RbK2Cu3P2 (R-3m)

RbK2Cu3P2 was modelled from RbK2Cu3As2 (R-3m) by replacing As by P.

Method
The geometry is from HSE06 (our DFT code, 420 eV cutoff) under symmetry constraints. Single-point runs followed with mBJ (VASP). Values from r2SCAN (our DFT code) and the machine-learned potential PET-MAD-S 1.6 follow a separate relaxation.

Computing times, on virtual CPUs of a shared AMD EPYC server
Method | k-points | One run
HSE06 (our DFT code) | 4×4×4 | 49 s on 2 CPUs
r2SCAN (our DFT code) | 6×6×6 | 52 s on 1 CPU
mBJ (VASP) | 6×6×6 | not given
TASK (GPAW) | 6×6×6 | not given
DD-PBE0+SOC (our DFT code) | 3×3×3 | 3.1 min on 2 CPUs
PET-MAD-S 1.6 | n/a | under 1 s on 1 CPU
One run is the wall time to compute the 8-atom cell from scratch, at fixed geometry with those k-points, plus any analysis of its bands, orbitals and charges, which differs between methods. One run of DD-PBE0+SOC (our DFT code) leaves out the run for its permittivity. Semilocal runs correct the energies, forces and stresses of HSE06 (our DFT code) for a coarse k-mesh, and a single run's time leaves them out.

The formation energy's elemental references include orthorhombic P.

Properties
Band gap (eV): HSE06 gives 2.07, r2SCAN gives 1.45, mBJ gives 1.75
Formation energy (eV/atom): HSE06 gives −0.410, r2SCAN gives −0.422, PET-MAD-S 1.6 gives −0.427
Volume per atom (Å³): HSE06 gives 24.45, r2SCAN gives 23.67, PET-MAD-S 1.6 gives 23.85
Bulk modulus (GPa): HSE06 gives 27, r2SCAN gives 29, PET-MAD-S 1.6 gives 28
Harmonic-mean hole mass (m_e): r2SCAN gives 0.84
Shear modulus (GPa): HSE06 gives 13, r2SCAN gives 15, PET-MAD-S 1.6 gives 13
Debye temperature from elasticity (K): HSE06 gives 221, r2SCAN gives 234, PET-MAD-S 1.6 gives 218
Highest TO phonon at Γ (cm⁻¹): PET-MAD-S 1.6 gives 357

In HSE06 the gap is direct.

Stability
At 0 K, PBEsol in our DFT code finds no imaginary vibration at the zone centre.

Structure
The crystal is trigonal (R-3m). Its primitive cell in POSCAR format:
RbK2Cu3P2
1.0
-5.8014 0 0
2.9007 -5.0242 0
2.9007 1.6747 6.7107
K Cu P Rb
2 3 2 1
Direct
0.8157 0.4079 0.2236
0.1843 0.5921 0.7764
0.5 0.5 0.5
0 0 0.5
0.5 0 0.5
0.4831 0.2415 0.7246
0.5169 0.7585 0.2754
0 0 0